Relaxed structures: Ba4Tl3InSb4

In Ba4Tl3InSb4, every Sb atom was replaced by P, As or Bi. Each began in the structure of Ba4Tl3InSb4, and the atoms and the lattice relaxed within its symmetry.

Ba4Tl3InSb4 (Cm), relaxed in r2SCAN (our DFT code):
{"group": "Cm", "cell": {"a": 24.109, "b": 4.879, "c": 8.445, "beta": 110.49}, "sites": [["Ba", "2a", 0, 0, 0.3292], ["Ba", "2a", 0.0013, 0.5, 0.8388], ["Ba", "2a", 0.2509, 0, 0.9172], ["Ba", "2a", 0.2523, 0.5, 0.419], ["In", "2a", 0.1074, 0, 0.1092], ["Sb", "2a", 0.1632, 0.5, 0.9999], ["Sb", "2a", 0.1636, 0, 0.4933], ["Sb", "2a", 0.4121, 0, 0.0793], ["Sb", "2a", 0.414, 0.5, 0.5804], ["Tl", "2a", 0.1026, 0.5, 0.601], ["Tl", "2a", 0.3529, 0.5, 0.8518], ["Tl", "2a", 0.3532, 0, 0.3545]]}

Ba4Tl3InSb4 (Cm), relaxed in optPBE-vdW (VASP):
{"group": "Cm", "cell": {"a": 23.919, "b": 4.969, "c": 8.601, "beta": 111.06}, "sites": [["Ba", "2a", 0.0006, 0.5, 0.8381], ["Ba", "2a", 0.25, 0, 0.9162], ["Ba", "2a", 0.2515, 0.5, 0.4183], ["Ba", "2a", 0.4995, 0.5, 0.3286], ["In", "2a", 0.1058, 0, 0.1072], ["Sb", "2a", 0.1648, 0.5, 0.0013], ["Sb", "2a", 0.1651, 0, 0.495], ["Sb", "2a", 0.4137, 0, 0.081], ["Sb", "2a", 0.416, 0.5, 0.5822], ["Tl", "2a", 0.1018, 0.5, 0.6005], ["Tl", "2a", 0.3522, 0.5, 0.851], ["Tl", "2a", 0.3525, 0, 0.3539]]}

Ba4Tl3InP4 (Cm), relaxed in PBEsol (our DFT code):
{"group": "Cm", "cell": {"a": 22.949, "b": 4.442, "c": 7.695, "beta": 109.59}, "sites": [["Ba", "2a", 0.2455, 0, 0.9122], ["Ba", "2a", 0.2476, 0.5, 0.414], ["Ba", "2a", 0.4947, 0.5, 0.3253], ["Ba", "2a", 0.4965, 0, 0.8327], ["In", "2a", 0.1113, 0, 0.1144], ["P", "2a", 0.1633, 0.5, 0.0016], ["P", "2a", 0.1647, 0, 0.4929], ["P", "2a", 0.4131, 0, 0.0799], ["P", "2a", 0.4146, 0.5, 0.5814], ["Tl", "2a", 0.107, 0.5, 0.6038], ["Tl", "2a", 0.3572, 0.5, 0.8568], ["Tl", "2a", 0.3578, 0, 0.3583]]}

Ba4Tl3InP4 (Cm), relaxed in optPBE-vdW (VASP):
{"group": "Cm", "cell": {"a": 23.177, "b": 4.588, "c": 7.946, "beta": 110.05}, "sites": [["Ba", "2a", 0.2447, 0, 0.9114], ["Ba", "2a", 0.247, 0.5, 0.4133], ["Ba", "2a", 0.4937, 0.5, 0.3237], ["Ba", "2a", 0.496, 0, 0.8329], ["In", "2a", 0.1103, 0, 0.1142], ["P", "2a", 0.1649, 0.5, 0.0037], ["P", "2a", 0.1663, 0, 0.494], ["P", "2a", 0.4144, 0, 0.0812], ["P", "2a", 0.4164, 0.5, 0.5831], ["Tl", "2a", 0.1063, 0.5, 0.6027], ["Tl", "2a", 0.3563, 0.5, 0.8555], ["Tl", "2a", 0.357, 0, 0.3579]]}

Ba4Tl3InAs4 (Cm), relaxed in optPBE-vdW (VASP):
{"group": "Cm", "cell": {"a": 23.197, "b": 4.732, "c": 8.194, "beta": 110.68}, "sites": [["As", "2a", 0.1652, 0.5, 0.003], ["As", "2a", 0.1661, 0, 0.4946], ["As", "2a", 0.4144, 0, 0.0813], ["As", "2a", 0.4165, 0.5, 0.583], ["Ba", "2a", 0.2462, 0, 0.9127], ["Ba", "2a", 0.2481, 0.5, 0.4147], ["Ba", "2a", 0.4954, 0.5, 0.3251], ["Ba", "2a", 0.4972, 0, 0.8343], ["In", "2a", 0.1089, 0, 0.1117], ["Tl", "2a", 0.1048, 0.5, 0.6023], ["Tl", "2a", 0.355, 0.5, 0.854], ["Tl", "2a", 0.3556, 0, 0.3567]]}

Ba4Tl3InBi4 (Cm), relaxed in optPBE-vdW (VASP):
{"group": "Cm", "cell": {"a": 24.055, "b": 5.066, "c": 8.765, "beta": 111.36}, "sites": [["Ba", "2a", 0.0009, 0.5, 0.8384], ["Ba", "2a", 0.2503, 0, 0.9166], ["Ba", "2a", 0.2517, 0.5, 0.4186], ["Ba", "2a", 0.4999, 0.5, 0.3288], ["Bi", "2a", 0.1655, 0.5, 0.0015], ["Bi", "2a", 0.1658, 0, 0.4962], ["Bi", "2a", 0.4144, 0, 0.0816], ["Bi", "2a", 0.4167, 0.5, 0.5829], ["In", "2a", 0.1048, 0, 0.1059], ["Tl", "2a", 0.1007, 0.5, 0.5996], ["Tl", "2a", 0.3511, 0.5, 0.85], ["Tl", "2a", 0.3515, 0, 0.3531]]}

Ba4Tl3InBi4 (Cm), held on the lattice of Ba4Tl3InSb4, relaxed in r2SCAN (our DFT code):
{"group": "Cm", "cell": {"a": 24.108, "b": 4.879, "c": 8.445, "beta": 110.49}, "sites": [["Ba", "2a", 0.0012, 0, 0.3305], ["Ba", "2a", 0.0021, 0.5, 0.8395], ["Ba", "2a", 0.2519, 0, 0.9183], ["Ba", "2a", 0.253, 0.5, 0.4196], ["Bi", "2a", 0.1638, 0.5, 0.9991], ["Bi", "2a", 0.1641, 0, 0.4951], ["Bi", "2a", 0.4128, 0, 0.08], ["Bi", "2a", 0.4147, 0.5, 0.581], ["In", "2a", 0.1059, 0, 0.1072], ["Tl", "2a", 0.1009, 0.5, 0.5997], ["Tl", "2a", 0.3514, 0.5, 0.8503], ["Tl", "2a", 0.3517, 0, 0.3531]]}

Ba4Tl3InBi4 (Cm), held on the lattice of Ba4Tl3InSb4, relaxed in PBEsol (our DFT code):
{"group": "Cm", "cell": {"a": 23.732, "b": 4.801, "c": 8.306, "beta": 110.48}, "sites": [["Ba", "2a", 0.0016, 0, 0.3315], ["Ba", "2a", 0.0023, 0.5, 0.839], ["Ba", "2a", 0.252, 0, 0.9184], ["Ba", "2a", 0.2529, 0.5, 0.4196], ["Bi", "2a", 0.164, 0.5, 0.9989], ["Bi", "2a", 0.1642, 0, 0.4955], ["Bi", "2a", 0.4133, 0, 0.0807], ["Bi", "2a", 0.4149, 0.5, 0.5814], ["In", "2a", 0.105, 0, 0.1056], ["Tl", "2a", 0.1006, 0.5, 0.5996], ["Tl", "2a", 0.3512, 0.5, 0.8504], ["Tl", "2a", 0.3514, 0, 0.3527]]}

Ba4Tl3InBi4 (Cm), held on the lattice of Ba4Tl3InSb4, relaxed in optPBE-vdW (VASP):
{"group": "Cm", "cell": {"a": 23.92, "b": 4.97, "c": 8.601, "beta": 111.07}, "sites": [["Ba", "2a", 0.0007, 0, 0.3299], ["Ba", "2a", 0.0015, 0.5, 0.839], ["Ba", "2a", 0.251, 0, 0.9172], ["Ba", "2a", 0.2523, 0.5, 0.4192], ["Bi", "2a", 0.1653, 0.5, 0.001], ["Bi", "2a", 0.1655, 0, 0.4962], ["Bi", "2a", 0.4143, 0, 0.0818], ["Bi", "2a", 0.4165, 0.5, 0.5826], ["In", "2a", 0.1044, 0, 0.1053], ["Tl", "2a", 0.1002, 0.5, 0.5994], ["Tl", "2a", 0.3508, 0.5, 0.8496], ["Tl", "2a", 0.3509, 0, 0.3524]]}
